Relaxed structures: PbCdTe2

One point defect at a time was put into a sheet of PbCdTe2: Te-on-Cd antisite; Pb vacancy. The perfect cell has 36 atoms. Its lattice was held, and the atoms relaxed.

A sheet of PbCdTe2, relaxed in PBE:
36
Lattice="13.7562 0 0 -6.8781 11.9132 0 0 0 18.719" pbc="T T F"
Te 0 2.647 6.656
Te 4.585 2.647 6.656
Te 9.171 2.647 6.656
Te -2.293 6.618 6.656
Te 2.293 6.618 6.656
Te 6.878 6.618 6.656
Te -4.585 10.59 6.656
Te 0 10.59 6.656
Te 4.585 10.59 6.656
Cd 2.293 1.324 7.471
Cd 6.878 1.324 7.471
Cd 11.463 1.324 7.471
Cd 0 5.295 7.471
Cd 4.585 5.295 7.471
Cd 9.171 5.295 7.471
Cd -2.293 9.266 7.471
Cd 2.293 9.266 7.471
Cd 6.878 9.266 7.471
Te 2.293 1.324 10.634
Te 6.878 1.324 10.634
Te 11.463 1.324 10.634
Te 0 5.295 10.634
Te 4.585 5.295 10.634
Te 9.171 5.295 10.634
Te -2.293 9.266 10.634
Te 2.293 9.266 10.634
Te 6.878 9.266 10.634
Pb 0 2.647 12.181
Pb 4.585 2.647 12.181
Pb 9.171 2.647 12.181
Pb -2.293 6.618 12.181
Pb 2.293 6.618 12.181
Pb 6.878 6.618 12.181
Pb -4.585 10.59 12.181
Pb 0 10.59 12.181
Pb 4.585 10.59 12.181

A neutral Te-on-Cd antisite in a sheet of PbCdTe2, 36-atom cell, spin-polarized, relaxed in PBE:
36
Lattice="13.7562 0 0 -6.8781 11.9132 0 0 0 18.719" pbc="T T F"
Te -0.1 2.705 6.455
Te 4.685 2.705 6.455
Te -4.585 10.474 6.455
Te 9.171 2.671 6.634
Te -2.314 6.606 6.634
Te 2.293 6.591 6.604
Te 6.899 6.606 6.634
Te -0.023 10.603 6.604
Te 4.609 10.603 6.604
Te 2.293 1.324 7.33
Cd 2.293 9.266 7.361
Cd 6.92 1.301 7.52
Cd 11.421 1.301 7.52
Cd -0.001 5.343 7.52
Cd 4.587 5.343 7.52
Cd 9.171 5.295 7.546
Cd -2.252 9.241 7.52
Cd 6.837 9.241 7.52
Te 2.293 9.266 10.517
Te 6.834 1.351 10.636
Te 11.508 1.351 10.636
Te -0.002 5.243 10.636
Te 4.587 5.243 10.636
Te 9.171 5.295 10.631
Te -2.339 9.29 10.636
Te 6.924 9.29 10.636
Te 2.293 1.324 11.151
Pb 2.293 6.65 12.107
Pb 0.027 10.574 12.107
Pb 4.558 10.574 12.107
Pb 9.171 2.633 12.151
Pb -2.281 6.625 12.151
Pb 6.866 6.625 12.151
Pb -0.142 2.73 12.382
Pb 4.728 2.73 12.382
Pb -4.585 10.425 12.382

A neutral Pb vacancy in a sheet of PbCdTe2, 36-atom cell, spin-polarized, relaxed in PBE:
35
Lattice="13.7562 0 0 -6.8781 11.9132 0 0 0 18.719" pbc="T T F"
Te 0 10.59 6.419
Te 6.878 6.618 6.541
Te 4.483 2.603 6.634
Te 9.273 2.603 6.634
Te -2.203 6.552 6.634
Te 2.203 6.552 6.634
Te -4.598 10.701 6.634
Te 4.598 10.701 6.634
Te 0 2.647 6.907
Cd 6.878 1.324 7.368
Cd -2.293 9.266 7.368
Cd 2.293 9.266 7.368
Cd 4.577 5.29 7.45
Cd 9.179 5.29 7.45
Cd 6.878 9.275 7.45
Cd 2.314 1.311 7.953
Cd 11.442 1.311 7.953
Cd 0 5.32 7.953
Te 6.878 1.294 10.463
Te -2.267 9.281 10.463
Te 2.267 9.281 10.463
Te 4.561 5.281 10.55
Te 9.195 5.281 10.55
Te 6.878 9.294 10.55
Te 2.188 1.384 10.871
Te 11.568 1.384 10.871
Te 0 5.174 10.871
Pb 6.878 6.618 12.049
Pb 0 10.59 12.016
Pb 4.627 2.599 12.094
Pb 9.129 2.599 12.094
Pb -2.272 6.678 12.094
Pb 2.272 6.678 12.094
Pb -4.523 10.578 12.094
Pb 4.523 10.578 12.094
